Relaxed structures: V2Ga3Si

In V2Ga3Si, every V atom was replaced by Nb, Mo or Hf. Each began in the structure of V2Ga3Si, and the atoms and the lattice relaxed within its symmetry.

Nb2Ga3Si (Fddd), relaxed in PBEsol (GPAW):
{"group": "Fddd", "origin": 2, "cell": {"a": 5.298, "b": 8.532, "c": 16.605}, "sites": [["Ga", "8a", 0.125, 0.125, 0.125], ["Ga", "16g", 0.125, 0.125, 0.2828], ["Nb", "16g", 0.125, 0.125, 0.4484], ["Si", "8b", 0.125, 0.125, 0.625]]}

Mo2Ga3Si (Fdd2), relaxed in PBEsol (GPAW):
{"group": "Fdd2", "cell": {"a": 5.169, "b": 16.859, "c": 9.219}, "sites": [["Ga", "8a", 0, 0, 0.5768], ["Ga", "16b", 0.0256, 0.4042, 0.7524], ["Mo", "16b", 0.0265, 0.3737, 0.2513], ["Si", "8a", 0, 0, 0.9159]]}

Hf2Ga3Si (Fddd), relaxed in PBEsol (GPAW):
{"group": "Fddd", "origin": 2, "cell": {"a": 5.514, "b": 8.929, "c": 16.779}, "sites": [["Ga", "8a", 0.125, 0.125, 0.125], ["Ga", "16g", 0.125, 0.125, 0.2837], ["Hf", "16g", 0.125, 0.125, 0.4517], ["Si", "8b", 0.125, 0.125, 0.625]]}

Mo2Ga3Si (Fdd2), held on the lattice of V2Ga3Si, relaxed in r2SCAN (VASP):
{"group": "Fdd2", "cell": {"a": 5.13, "b": 17.016, "c": 8.911}, "sites": [["Ga", "8a", 0, 0, 0.5783], ["Ga", "16b", 0.0249, 0.4036, 0.7526], ["Mo", "16b", 0.0262, 0.3725, 0.2512], ["Si", "8a", 0, 0, 0.9141]]}

Mo2Ga3Si (Fdd2), held on the lattice of V2Ga3Si, relaxed in PBEsol (GPAW):
{"group": "Fdd2", "cell": {"a": 5.089, "b": 16.79, "c": 8.871}, "sites": [["Ga", "8a", 0, 0, 0.574], ["Ga", "16b", 0.0292, 0.4096, 0.753], ["Mo", "16b", 0.03, 0.3733, 0.2518], ["Si", "8a", 0, 0, 0.9164]]}
